Relaxed structures: MgCd3SeTe3

In MgCd3SeTe3, every Cd atom was replaced by Zn, Hg or Pb. Each began in the structure of MgCd3SeTe3, and the atoms and the lattice relaxed within its symmetry.

MgCd3SeTe3 (R3m), relaxed in vdW-DF-C09 (SIESTA):
{"group": "R3m", "cell": {"a": 4.522, "c": 44.259}, "sites": [["Cd", "3a", 0, 0, 0.0047], ["Cd", "3a", 0, 0, 0.2514], ["Cd", "3a", 0, 0, 0.4984], ["Mg", "3a", 0, 0, 0.7452], ["Se", "3a", 0, 0, 0.0648], ["Te", "3a", 0, 0, 0.315], ["Te", "3a", 0, 0, 0.5619], ["Te", "3a", 0, 0, 0.8086]]}

MgHg3SeTe3 (R3m), relaxed in r2SCAN (our DFT code):
{"group": "R3m", "cell": {"a": 4.552, "c": 44.442}, "sites": [["Hg", "3a", 0, 0, 0.502], ["Hg", "3a", 0, 0, 0.7489], ["Hg", "3a", 0, 0, 0.9954], ["Mg", "3a", 0, 0, 0.2548], ["Se", "3a", 0, 0, 0.9344], ["Te", "3a", 0, 0, 0.1914], ["Te", "3a", 0, 0, 0.4382], ["Te", "3a", 0, 0, 0.6849]]}

MgPb3SeTe3 (R3m), unstable to distortion according to a learned potential, relaxed in r2SCAN (our DFT code):
{"group": "R3m", "cell": {"a": 4.366, "c": 58.489}, "sites": [["Mg", "3a", 0, 0, 0.7477], ["Pb", "3a", 0, 0, 0.0111], ["Pb", "3a", 0, 0, 0.2527], ["Pb", "3a", 0, 0, 0.494], ["Se", "3a", 0, 0, 0.0725], ["Te", "3a", 0, 0, 0.3157], ["Te", "3a", 0, 0, 0.5574], ["Te", "3a", 0, 0, 0.799]]}

MgPb3SeTe3 (R3m), unstable to distortion according to a learned potential, relaxed in PBEsol (our DFT code):
{"group": "R3m", "cell": {"a": 4.352, "c": 56.444}, "sites": [["Mg", "3a", 0, 0, 0.7475], ["Pb", "3a", 0, 0, 0.0112], ["Pb", "3a", 0, 0, 0.2534], ["Pb", "3a", 0, 0, 0.4952], ["Se", "3a", 0, 0, 0.0711], ["Te", "3a", 0, 0, 0.3149], ["Te", "3a", 0, 0, 0.5572], ["Te", "3a", 0, 0, 0.7994]]}

MgPb3SeTe3 (R3m), unstable to distortion according to a learned potential, relaxed in vdW-DF-C09 (SIESTA):
{"group": "R3m", "cell": {"a": 4.367, "c": 56.68}, "sites": [["Mg", "3a", 0, 0, 0.7474], ["Pb", "3a", 0, 0, 0.0115], ["Pb", "3a", 0, 0, 0.2538], ["Pb", "3a", 0, 0, 0.4958], ["Se", "3a", 0, 0, 0.0706], ["Te", "3a", 0, 0, 0.3145], ["Te", "3a", 0, 0, 0.5569], ["Te", "3a", 0, 0, 0.7994]]}

MgHg3SeTe3 (R3m), held on the lattice of MgCd3SeTe3, relaxed in r2SCAN (our DFT code):
{"group": "R3m", "cell": {"a": 4.536, "c": 44.485}, "sites": [["Hg", "3a", 0, 0, 0.5019], ["Hg", "3a", 0, 0, 0.7488], ["Hg", "3a", 0, 0, 0.9953], ["Mg", "3a", 0, 0, 0.2548], ["Se", "3a", 0, 0, 0.9345], ["Te", "3a", 0, 0, 0.1916], ["Te", "3a", 0, 0, 0.4383], ["Te", "3a", 0, 0, 0.6849]]}

MgHg3SeTe3 (R3m), held on the lattice of MgCd3SeTe3, relaxed in PBEsol (our DFT code):
{"group": "R3m", "cell": {"a": 4.504, "c": 43.981}, "sites": [["Hg", "3a", 0, 0, 0.0047], ["Hg", "3a", 0, 0, 0.2512], ["Hg", "3a", 0, 0, 0.4981], ["Mg", "3a", 0, 0, 0.7449], ["Se", "3a", 0, 0, 0.0655], ["Te", "3a", 0, 0, 0.3151], ["Te", "3a", 0, 0, 0.5618], ["Te", "3a", 0, 0, 0.8087]]}
